Relaxed structures: TaNb3As2P2

Films of TaNb3As2P2 with (010) faces were cut to different thicknesses. Each has the bulk's composition, and bare surfaces. Indices refer to the conventional cell of the ordered crystal (Cm). The in-plane lattice was held at the bulk's, and all atoms relaxed.

TaNb3As2P2 (Cm), relaxed in r2SCAN (VASP):
{"group": "Cm", "cell": {"a": 12.071, "b": 3.391, "c": 6.796, "beta": 106.18}, "sites": [["As", "2a", 0.0826, 0, 0.54], ["As", "2a", 0.3326, 0.5, 0.6662], ["Nb", "2a", 0.2493, 0, 0.8856], ["Nb", "2a", 0.2503, 0, 0.3633], ["Nb", "2a", 0.4976, 0, 0.2412], ["P", "2a", 0.0826, 0, 0.0425], ["P", "2a", 0.3326, 0.5, 0.1651], ["Ta", "2a", 0.003, 0.5, 0.7613]]}

TaNb3As2P2 (Cm), relaxed in PBEsol (VASP):
{"group": "Cm", "cell": {"a": 11.907, "b": 3.375, "c": 6.769, "beta": 106.28}, "sites": [["As", "2a", 0.0823, 0, 0.5396], ["As", "2a", 0.3316, 0.5, 0.6655], ["Nb", "2a", 0.2495, 0, 0.8857], ["Nb", "2a", 0.2508, 0, 0.3635], ["Nb", "2a", 0.4981, 0, 0.2416], ["P", "2a", 0.0824, 0, 0.0428], ["P", "2a", 0.3326, 0.5, 0.1646], ["Ta", "2a", 0.0032, 0.5, 0.762]]}

The (010) surface of TaNb3As2P2 (Cm), 5.1 Å film, relaxed in r2SCAN (VASP):
24
Lattice="6.7953 -0.0024 0 -3.3588 11.595 0 0 0 16.3757" pbc="T T F"
As 1.664 4.721 6.343
Nb -0.01 2.689 6.529
As 0.002 7.8 6.465
Ta 1.392 0.202 6.56
Nb 5.302 0.257 6.567
Nb 3.532 2.922 6.575
P 5.237 4.665 6.552
P 3.394 7.547 7.049
As 1.767 2.049 8.188
P 5.128 2 8.188
Nb 3.44 5.36 8.188
Ta 0.024 5.739 8.188
Nb -1.642 8.843 8.188
Nb 1.61 8.812 8.188
P 3.393 10.731 8.188
As 0.004 10.875 8.188
P 3.394 7.547 9.327
Ta 1.392 0.202 9.816
Nb 5.302 0.257 9.809
Nb -0.01 2.689 9.847
Nb 3.532 2.922 9.801
P 5.237 4.665 9.823
As 0.002 7.8 9.91
As 1.664 4.721 10.032

The (010) surface of TaNb3As2P2 (Cm), 5.1 Å film, relaxed in PBEsol (VASP):
24
Lattice="6.7686 0.0012 0 -3.3394 11.4286 0 0 0 16.3757" pbc="T T F"
As 1.704 4.709 6.325
As 0.026 7.562 6.455
Ta 1.398 0.173 6.589
Nb 5.266 0.215 6.586
Nb -0.024 2.742 6.578
Nb 3.511 2.869 6.589
P 5.15 4.643 6.576
P 3.404 7.531 6.692
As 1.76 2.047 8.188
P 5.098 1.971 8.188
Nb 3.406 5.581 8.188
Ta 0.044 5.664 8.188
Nb -1.714 8.578 8.188
Nb 1.74 8.553 8.188
P 3.379 10.508 8.188
As 0.013 10.611 8.188
P 3.404 7.531 9.684
Ta 1.398 0.173 9.787
Nb 5.266 0.215 9.79
Nb -0.024 2.742 9.798
Nb 3.511 2.869 9.787
P 5.15 4.643 9.8
As 0.026 7.562 9.921
As 1.704 4.709 10.051

The (010) surface of TaNb3As2P2 (Cm), 6.8 Å film, relaxed in r2SCAN (VASP):
32
Lattice="6.7953 -0.0024 0 -3.3588 11.595 0 0 0 18.0636" pbc="T T F"
As 1.723 4.613 6.336
As 0.032 7.639 6.255
P 3.435 7.622 6.402
P 5.111 4.56 6.467
Ta 1.565 0.292 6.747
Nb 5.195 0.343 6.755
Nb -0.039 2.727 6.766
Nb 3.477 2.752 6.772
Ta -0.023 5.739 7.931
Nb 1.818 8.736 7.925
Nb -1.761 8.761 7.913
Nb 3.446 5.763 8.006
As 0.033 10.753 8.157
P 3.43 10.763 8.253
As 1.707 2.012 8.516
P 5.114 1.999 8.49
As 0.027 7.809 9.548
P 3.434 7.797 9.574
P 5.11 4.965 9.811
As 1.713 4.956 9.906
Nb 3.498 2.939 10.139
Ta -1.702 11.537 10.133
Nb 1.766 11.561 10.057
Nb -0.082 2.964 10.151
Ta -0.115 6.09 11.317
Nb 3.515 6.141 11.309
Nb -1.719 8.524 11.298
Nb 1.797 8.549 11.292
P 3.431 10.358 11.596
P 5.114 1.825 11.662
As 0.043 10.41 11.728
As 1.712 1.841 11.809

The (010) surface of TaNb3As2P2 (Cm), 6.8 Å film, relaxed in PBEsol (VASP):
32
Lattice="6.7686 0.0012 0 -3.3394 11.4286 0 0 0 18.0636" pbc="T T F"
As 0.05 7.519 6.269
As 1.724 4.586 6.354
P 3.423 7.502 6.42
P 5.086 4.522 6.514
Ta 1.537 0.286 6.714
Nb 5.19 0.326 6.734
Nb -0.035 2.698 6.758
Nb 3.463 2.71 6.756
Nb -1.752 8.625 7.94
Ta -0.019 5.656 7.988
Nb 1.82 8.609 7.956
Nb 3.425 5.677 8.054
As 0.036 10.598 8.132
P 3.424 10.6 8.252
As 1.702 2.001 8.49
P 5.099 1.971 8.467
As 0.032 7.715 9.574
P 3.429 7.685 9.597
P 5.094 4.885 9.811
As 1.705 4.884 9.932
Nb 1.756 11.391 10.01
Nb -0.083 2.911 10.124
Nb 3.49 2.894 10.107
Ta -1.689 11.371 10.076
Ta -0.133 6 11.349
Nb 3.52 6.04 11.329
Nb -1.704 8.412 11.306
Nb 1.793 8.425 11.308
P 3.416 10.236 11.549
P 5.093 1.788 11.644
As 0.054 10.3 11.71
As 1.72 1.805 11.794

The (010) surface of TaNb3As2P2 (Cm), 8.4 Å film, relaxed in r2SCAN (VASP):
40
Lattice="6.7953 -0.0024 0 -3.3588 11.595 0 0 0 19.7515" pbc="T T F"
As 1.722 4.684 6.387
As 0.028 7.7 6.396
P 5.138 4.635 6.519
Ta 1.401 0.203 6.573
Nb 5.289 0.271 6.594
Nb -0.03 2.743 6.58
Nb 3.504 2.85 6.585
P 3.421 7.674 6.591
Ta -0.036 5.792 8.043
As 0.016 10.671 7.998
Nb 3.482 5.777 8.126
Nb 1.803 8.67 8.142
Nb -1.757 8.678 8.157
P 3.416 10.68 8.24
As 1.726 1.986 8.26
P 5.131 1.965 8.271
Nb 5.081 0.02 9.876
Nb -0.058 2.977 9.876
Nb 3.514 2.953 9.876
As 1.71 4.905 9.876
P 5.135 4.906 9.876
As 0.014 7.711 9.876
P 3.426 7.711 9.876
Ta -1.675 11.549 9.876
As 1.726 1.986 11.492
P 5.131 1.965 11.481
P 3.416 10.68 11.512
Nb 3.482 5.777 11.625
Nb -1.757 8.678 11.595
Nb 1.803 8.67 11.609
Ta -0.036 5.792 11.709
As 0.016 10.671 11.754
Ta 1.401 0.203 13.179
Nb 5.289 0.271 13.158
Nb -0.03 2.743 13.172
Nb 3.504 2.85 13.166
P 5.138 4.635 13.232
P 3.421 7.674 13.16
As 1.722 4.684 13.364
As 0.028 7.7 13.355

The (010) surface of TaNb3As2P2 (Cm), 8.4 Å film, relaxed in PBEsol (VASP):
40
Lattice="6.7686 0.0012 0 -3.3394 11.4286 0 0 0 19.7515" pbc="T T F"
As 1.716 4.638 6.425
As 0.034 7.604 6.38
Ta 1.382 0.16 6.587
Nb 5.285 0.223 6.619
Nb -0.03 2.708 6.598
Nb 3.493 2.808 6.593
P 5.119 4.591 6.555
P 3.407 7.571 6.583
As 0.024 10.519 8.012
Ta -0.033 5.722 8.069
Nb 3.471 5.699 8.142
Nb 1.802 8.549 8.162
Nb -1.748 8.558 8.167
P 5.109 1.942 8.267
As 1.728 1.965 8.258
P 3.404 10.514 8.277
Nb 5.054 0.018 9.876
Nb -0.055 2.928 9.876
Nb 3.501 2.915 9.876
As 1.705 4.842 9.876
P 5.122 4.849 9.876
As 0.015 7.632 9.876
P 3.42 7.604 9.876
Ta -1.656 11.381 9.876
P 5.109 1.942 11.484
As 1.728 1.965 11.494
P 3.404 10.514 11.474
Nb 3.471 5.699 11.609
Nb 1.802 8.549 11.589
Nb -1.748 8.558 11.584
Ta -0.033 5.722 11.682
As 0.024 10.519 11.74
Nb 5.285 0.223 13.133
Ta 1.382 0.16 13.164
Nb -0.03 2.708 13.154
Nb 3.493 2.808 13.159
P 5.119 4.591 13.196
P 3.407 7.571 13.169
As 1.716 4.638 13.327
As 0.034 7.604 13.372
